Relaxed structures: Ir7Rh2

In Ir7Rh2, every Ir atom was replaced by Zn or Ru. Each began in the structure of Ir7Rh2, and the atoms and the lattice relaxed within its symmetry.

Ir7Rh2 (P-31m), relaxed in AM05 (Quantum ESPRESSO):
{"group": "P-31m", "cell": {"a": 4.671, "c": 6.603}, "sites": [["Ir", "1a", 0, 0, 0], ["Ir", "6k", 0, 0.3321, 0.3335], ["Rh", "2c", "1/3", "2/3", 0]]}

Ir7Rh2 (P-31m), relaxed in MS0 (VASP):
{"group": "P-31m", "cell": {"a": 4.653, "c": 6.581}, "sites": [["Ir", "1a", 0, 0, 0], ["Ir", "6k", 0, 0.3317, 0.3339], ["Rh", "2c", "1/3", "2/3", 0]]}

Ir7Rh2 (P-31m), relaxed in HSE06 (our DFT code):
{"group": "P-31m", "cell": {"a": 4.671, "c": 6.604}, "sites": [["Ir", "1a", 0, 0, 0], ["Ir", "6k", 0, 0.3317, 0.3336], ["Rh", "2c", "1/3", "2/3", 0]]}

Ir7Rh2 (P-31m), relaxed in optB88-vdW (SIESTA):
{"group": "P-31m", "cell": {"a": 4.748, "c": 6.702}, "sites": [["Ir", "1a", 0, 0, 0], ["Ir", "6k", 0, 0.3324, 0.3334], ["Rh", "2c", "1/3", "2/3", 0]]}

Zn7Rh2 (P-31m), relaxed in PBEsol (our DFT code):
{"group": "P-31m", "cell": {"a": 4.692, "c": 6.46}, "sites": [["Rh", "2c", "1/3", "2/3", 0], ["Zn", "1a", 0, 0, 0], ["Zn", "6k", 0, 0.3383, 0.3286]]}

Zn7Rh2 (P-31m), relaxed in r2SCAN+SOC (our DFT code):
{"group": "P-31m", "cell": {"a": 4.714, "c": 6.491}, "sites": [["Rh", "2c", "1/3", "2/3", 0], ["Zn", "1a", 0, 0, 0], ["Zn", "6k", 0, 0.3384, 0.328]]}

Zn7Rh2 (P-31m), relaxed in optB88-vdW (SIESTA):
{"group": "P-31m", "cell": {"a": 4.766, "c": 6.475}, "sites": [["Rh", "2c", "1/3", "2/3", 0], ["Zn", "1a", 0, 0, 0], ["Zn", "6k", 0, 0.3356, 0.3306]]}

Ru7Rh2 (P-31m), relaxed in PBEsol (our DFT code):
{"group": "P-31m", "cell": {"a": 4.614, "c": 6.54}, "sites": [["Rh", "2c", "1/3", "2/3", 0], ["Ru", "1a", 0, 0, 0], ["Ru", "6k", 0, 0.3312, 0.3372]]}

Ru7Rh2 (P-31m), relaxed in AM05 (Quantum ESPRESSO):
{"group": "P-31m", "cell": {"a": 4.607, "c": 6.525}, "sites": [["Rh", "2c", "1/3", "2/3", 0], ["Ru", "1a", 0, 0, 0], ["Ru", "6k", 0, 0.3311, 0.3373]]}

Ru7Rh2 (P-31m), relaxed in r2SCAN+SOC (our DFT code):
{"group": "P-31m", "cell": {"a": 4.635, "c": 6.57}, "sites": [["Rh", "2c", "1/3", "2/3", 0], ["Ru", "1a", 0, 0, 0], ["Ru", "6k", 0, 0.331, 0.3376]]}

Ru7Rh2 (P-31m), relaxed in MS0 (VASP):
{"group": "P-31m", "cell": {"a": 4.621, "c": 6.545}, "sites": [["Rh", "2c", "1/3", "2/3", 0], ["Ru", "1a", 0, 0, 0], ["Ru", "6k", 0, 0.3313, 0.337]]}

Ru7Rh2 (P-31m), relaxed in HSE06 (our DFT code):
{"group": "P-31m", "cell": {"a": 4.601, "c": 6.529}, "sites": [["Rh", "2c", "1/3", "2/3", 0], ["Ru", "1a", 0, 0, 0], ["Ru", "6k", 0, 0.3304, 0.3384]]}

Ru7Rh2 (P-31m), relaxed in optB88-vdW (SIESTA):
{"group": "P-31m", "cell": {"a": 4.681, "c": 6.635}, "sites": [["Rh", "2c", "1/3", "2/3", 0], ["Ru", "1a", 0, 0, 0], ["Ru", "6k", 0, 0.331, 0.3375]]}
